Crystal record: RuPtCu2Al8 (C2)

The starting structure is that of Al2Cu (I4/mcm), with 1/4 of the Cu replaced by Ru and 1/4 of the Cu replaced by Pt in one ordered arrangement.

Method
VASP relaxed the cell in PBE, with PBE PAW potentials (Al, Cu, Ru_pv, Pt), a 500 eV cutoff, Gaussian smearing of 0.1 eV. A copy was also relaxed with the machine-learned potential SevenNet-l3i5.

Computing times, on virtual CPUs of a shared server
Method | k-points | One run
PBE (VASP) | 6×6×4 | 3.9 min on 2 CPUs
SevenNet-l3i5 | n/a | under 1 s on 1 CPU
One run is the wall time to compute the 12-atom cell from scratch, at fixed geometry with those k-points, plus any analysis of its bands, orbitals and charges, which differs between methods.

The density of states is a broadened average over interpolated bands, and can be 20% or more from the value at the Fermi level itself. The k-mesh alone can make changes of about 3% in the density of states, so its trend here is hardly resolved.

Structure
Monoclinic, C2 (No. 5), with a = 7.941 Å, b = 6.044 Å, c = 7.900 Å, β = 101.0°
Al 4c (0.043, 0.709, 0.202), 4c (0.045, 0.221, 0.710), 4c (0.295, 0.033, 0.455), 4c (0.209, 0.038, 0.044)
Cu 4c (0.250, 0.375, 0.251)
Ru 2a (0, 0.371, 0)
Pt 2b (0, 0.878, 1/2)

Properties
Method | Formation energy (eV/atom) | Volume per atom (Å³) | Bulk modulus (GPa) | Density of states within 0.4 eV of E_F (states/eV per atom)
PBE | −0.378 | 15.51 | n/a | 0.45
SevenNet-l3i5 | −0.466 | 15.48 | 113 | n/a

It has no band gap in PBE.

Stability
At 0 K, SevenNet-l3i5 finds no imaginary vibration in a supercell of 48 atoms.